Relaxed structures: IrNi4

Films of IrNi4 were cut with (100), (110) or (101) faces. Each has the bulk's composition, and bare surfaces. Indices refer to the conventional cell of the ordered crystal (I4/m). On the cubic axes of the simpler crystal in which Ni and Ir aren't told apart, (100) is of the type {310}, (110) is of the type {210} and (101) is of the type {531}. The in-plane lattice was held at the bulk's, and all atoms relaxed.

The (100) surface of IrNi4 (I4/m), 8.4 Å film, spin-polarized, relaxed in PBEsol:
15
Lattice="3.5391 0 0 0 5.6091 0 0 0 20.8382" pbc="T T F"
Ni 1.77 0.505 6.664
Ni 0 4.495 7.152
Ir 1.77 2.8 7.575
Ni 0 1.114 8.134
Ni 1.77 5.025 8.764
Ni 0 3.343 9.289
Ni 1.77 1.699 9.834
Ir 0 0 10.419
Ni 1.77 3.91 11.004
Ni 0 2.266 11.549
Ni 1.77 0.584 12.075
Ni 0 4.495 12.704
Ir 1.77 2.809 13.263
Ni 0 1.114 13.686
Ni 1.77 5.104 14.175

The (110) surface of IrNi4 (I4/m), 11.9 Å film, spin-polarized, relaxed in PBEsol:
15
Lattice="3.5391 0 0 -1.7696 3.9662 0 0 0 24.124" pbc="T T F"
Ni 0 0.816 6.645
Ni 1.77 2.376 7.386
Ir 0 3.953 8.046
Ni 0 1.61 8.926
Ni 1.77 3.192 9.707
Ni 1.77 0.796 10.455
Ni 0 2.374 11.271
Ir 0 0 12.062
Ni 1.77 1.592 12.853
Ni 0 3.17 13.669
Ni 0 0.774 14.417
Ni 1.77 2.356 15.198
Ir 1.77 0.013 16.078
Ni 0 1.59 16.738
Ni 1.77 3.15 17.479

The (101) surface of IrNi4 (I4/m), 9.0 Å film, spin-polarized, relaxed in PBEsol:
15
Lattice="4.3431 0 0 -0.721 4.2828 0 0 0 21.3744" pbc="T T F"
Ni 1.443 0.98 6.664
Ni 2.913 4.149 7.178
Ir 0.729 3.067 7.669
Ni 2.923 1.963 8.254
Ni 0.699 0.865 8.917
Ni 2.157 4.048 9.493
Ni -0.02 2.945 10.093
Ir 2.163 1.844 10.687
Ni 0.003 0.742 11.282
Ni 1.448 3.923 11.881
Ni 3.627 2.823 12.457
Ni 1.403 1.724 13.12
Ir 3.597 0.62 13.706
Ni 0.692 3.822 14.196
Ni 2.883 2.708 14.711
